LiNiO2 (P4/mmm)

LiNiO2 was built from LiNiO2 (R-3m) by rearranging the Li and Ni atoms into a pattern of space group P4/mmm.

How was it computed?
Structure relaxed by PBE in the program Quantum ESPRESSO. Also run on that structure: r2SCAN (VASP). Relaxed separately: the machine-learned potential SevenNet-0.

Computing times, on virtual CPUs of a shared server
Method | k-points | One run
PBE (Quantum ESPRESSO) | 12×12×9 | 1.8 min on 2 CPUs
r2SCAN (VASP) | 12×12×9 | not given
SevenNet-0 | n/a | under 1 s on 1 CPU
One run is the wall time to compute the 4-atom cell from scratch, at fixed geometry with those k-points, plus any analysis of its bands, orbitals and charges, which differs between methods.

A machine-learned potential finds that this structure, once disturbed, distorts and gains at least 17 meV per atom. PBE often misses the gap of magnetic compounds like this one. The density of states is a broadened average over interpolated bands, and can be 20% or more from the value at the Fermi level itself. The spins were started parallel, and another order may lie lower. The k-mesh alone can make changes of about 3% in the density of states, so its trend here is hardly resolved.

Where are the atoms?
The crystal is tetragonal (P4/mmm). Its primitive cell in extended XYZ format, in Å:
4
Lattice="0 -2.048 2.048 0 2.048 2.048 -3.8362 0 0" pbc="T T T"
Li 0 0 0
Ni -1.918 0 2.048
O -1.918 0 0
O 0 0 2.048

What does the calculation predict?
Property | Method and value
Formation energy (eV/atom) | PBE gives −1.124
Spin moment per atom (μB) | PBE gives 0.04, r2SCAN gives 0.39
Volume per atom (Å³) | PBE gives 8.05, SevenNet-0 gives 8.46
Bulk modulus (GPa) | SevenNet-0 gives 144
Density of states at E_F (states/eV per atom) | PBE gives 0.71, r2SCAN gives 0.36

It has no band gap in PBE, and the states at the Fermi level are mainly Ni d and O p.

What has been measured?
A sample of this composition has been made, with a cell that fits R-3m (Toma et al., 2020).

What is known of its stability?
At 0 K, local-orbital PBE in the program SIESTA finds no imaginary vibration at the zone centre.